Relaxed structures: MgGeN2

Biaxial strain was applied to MgGeN2 in the (0001) plane. Positive strain is tensile. Indices refer to the conventional cell of the ordered crystal (R3m). The atoms and the rest of the lattice relaxed, so that the only stress is the imposed one.

MgGeN2 (R3m), relaxed in optB88-vdW (CP2K):
{"group": "R3m", "cell": {"a": 3.258, "c": 16.361}, "sites": [["Ge", "3a", 0, 0, 0.5086], ["Mg", "3a", 0, 0, 0.996], ["N", "3a", 0, 0, 0.1281], ["N", "3a", 0, 0, 0.6173]]}

MgGeN2 (R3m), -1.5% biaxial strain in the (0001) plane, relaxed in PBEsol (Quantum ESPRESSO) (doubtful):
{"group": "R3m", "cell": {"a": 3.152, "c": 16.297}, "sites": [["Ge", "3a", 0, 0, 0.5086], ["Mg", "3a", 0, 0, 0.9969], ["N", "3a", 0, 0, 0.1283], ["N", "3a", 0, 0, 0.6162]]}

MgGeN2 (R3m), -1.5% biaxial strain in the (0001) plane, relaxed in PBE (VASP):
{"group": "R3m", "cell": {"a": 3.197, "c": 16.444}, "sites": [["Ge", "3a", 0, 0, 0.5087], ["Mg", "3a", 0, 0, 0.9963], ["N", "3a", 0, 0, 0.1276], ["N", "3a", 0, 0, 0.6174]]}

MgGeN2 (R3m), -1.5% biaxial strain in the (0001) plane, relaxed in optB88-vdW (CP2K):
{"group": "R3m", "cell": {"a": 3.209, "c": 16.443}, "sites": [["Ge", "3a", 0, 0, 0.5089], ["Mg", "3a", 0, 0, 0.9966], ["N", "3a", 0, 0, 0.1279], ["N", "3a", 0, 0, 0.6167]]}

MgGeN2 (R3m), -0.75% biaxial strain in the (0001) plane, relaxed in PBE (VASP):
{"group": "R3m", "cell": {"a": 3.222, "c": 16.396}, "sites": [["Ge", "3a", 0, 0, 0.4914], ["Mg", "3a", 0, 0, 0.004], ["N", "3a", 0, 0, 0.3823], ["N", "3a", 0, 0, 0.8723]]}

MgGeN2 (R3m), -0.75% biaxial strain in the (0001) plane, relaxed in optB88-vdW (CP2K):
{"group": "R3m", "cell": {"a": 3.234, "c": 16.401}, "sites": [["Ge", "3a", 0, 0, 0.5087], ["Mg", "3a", 0, 0, 0.9963], ["N", "3a", 0, 0, 0.128], ["N", "3a", 0, 0, 0.617]]}

MgGeN2 (R3m), +0.75% biaxial strain in the (0001) plane, relaxed in PBE (VASP):
{"group": "R3m", "cell": {"a": 3.27, "c": 16.303}, "sites": [["Ge", "3a", 0, 0, 0.5083], ["Mg", "3a", 0, 0, 0.9955], ["N", "3a", 0, 0, 0.128], ["N", "3a", 0, 0, 0.6183]]}

MgGeN2 (R3m), +0.75% biaxial strain in the (0001) plane, relaxed in optB88-vdW (CP2K):
{"group": "R3m", "cell": {"a": 3.283, "c": 16.32}, "sites": [["Ge", "3a", 0, 0, 0.5085], ["Mg", "3a", 0, 0, 0.9957], ["N", "3a", 0, 0, 0.1282], ["N", "3a", 0, 0, 0.6177]]}

MgGeN2 (R3m), +1.5% biaxial strain in the (0001) plane, relaxed in PBE (VASP):
{"group": "R3m", "cell": {"a": 3.295, "c": 16.256}, "sites": [["Ge", "3a", 0, 0, 0.5081], ["Mg", "3a", 0, 0, 0.9952], ["N", "3a", 0, 0, 0.1281], ["N", "3a", 0, 0, 0.6186]]}

MgGeN2 (R3m), +1.5% biaxial strain in the (0001) plane, relaxed in optB88-vdW (CP2K):
{"group": "R3m", "cell": {"a": 3.307, "c": 16.278}, "sites": [["Ge", "3a", 0, 0, 0.5084], ["Mg", "3a", 0, 0, 0.9953], ["N", "3a", 0, 0, 0.1283], ["N", "3a", 0, 0, 0.618]]}

MgGeN2 (R3m), +1.5% biaxial strain in the (0001) plane, other dimensions held, relaxed in PBE (VASP):
{"group": "R3m", "cell": {"a": 3.295, "c": 16.349}, "sites": [["Ge", "3a", 0, 0, 0.5083], ["Mg", "3a", 0, 0, 0.9952], ["N", "3a", 0, 0, 0.1282], ["N", "3a", 0, 0, 0.6183]]}

MgGeN2 (R3m), +1.5% biaxial strain in the (0001) plane, other dimensions held, relaxed in optB88-vdW (CP2K):
{"group": "R3m", "cell": {"a": 3.307, "c": 16.361}, "sites": [["Ge", "3a", 0, 0, 0.5086], ["Mg", "3a", 0, 0, 0.9953], ["N", "3a", 0, 0, 0.1284], ["N", "3a", 0, 0, 0.6178]]}
